Computed properties of LiCd3Ta2Pd18 (I4mm)

LiCd3Ta2Pd18 was built from Mg2TaPd9 (P4/mmm) by replacing 75% of the Mg by Cd in an ordered pattern, then replacing Mg by Li.

Our DFT code relaxed the cell in r2SCAN, with our DFT code's soft PAW datasets, plane waves to 500 eV, Gaussian smearing of 0.1 eV. A copy was also relaxed with the hybrid HSE06 (our DFT code) and PBEsol (our DFT code).

Computing times, on virtual CPUs of a shared AMD EPYC server
Method | k-points | One run
r2SCAN (our DFT code) | 6×6×6 | 4 min on 2 CPUs
r2SCAN (VASP) | 6×6×6 | not given
PBEsol (our DFT code) | 6×6×6 | 2.5 min on 2 CPUs
HSE12s (our DFT code) | 6×6×6 | 2.3 min on 16 CPUs
HSE06 (our DFT code) | 6×6×6 | 2.4 min on 16 CPUs
One run is the wall time to compute the 24-atom cell from scratch, at fixed geometry with those k-points, plus any analysis of its bands, orbitals and charges, which differs between methods.

HSE06 tends to make a metal's bands too wide and its moments too large, so a GGA is often nearer to measurement. The density of states is a broadened average over interpolated bands, and can be 20% or more from the value at the Fermi level itself.

data_LiCd3Ta2Pd18
_symmetry_space_group_name_H-M 'I4mm'
_symmetry_Int_Tables_number 107
_cell_length_a 5.573
_cell_length_b 5.573
_cell_length_c 23.909
_cell_angle_alpha 90
_cell_angle_beta 90
_cell_angle_gamma 90
loop_
_atom_site_label
_atom_site_fract_x
_atom_site_fract_y
_atom_site_fract_z
Cd1 0 0 0.1676
Cd2 0 0 0.6675
Cd3 0 0 0.3332
Li1 0 0 0.8327
Pd1 0 0.5 0.499
Pd2 0.2516 0.2516 0.2517
Pd3 0 0.5 0.1644
Pd4 0 0.5 0.3366
Pd5 0.2502 0.2502 0.0782
Pd6 0.2504 0.2504 0.4201
Ta1 0 0 0.9991
Ta2 0 0 0.4997

Method | Formation energy (eV/atom) | Volume per atom (Å³) | Density of states within 0.4 eV of E_F (states/eV per atom)
r2SCAN | −0.387 | 15.47 | 0.67
HSE06 | −0.502 | 15.56 | 0.43
PBEsol | −0.374 | 15.11 | 0.73

It has no band gap in r2SCAN, and the states at the Fermi level are mainly Pd d. It has none in HSE12s or HSE06 either.

At 0 K, the machine-learned potential PET-OMAD-S finds no imaginary vibration at the zone centre.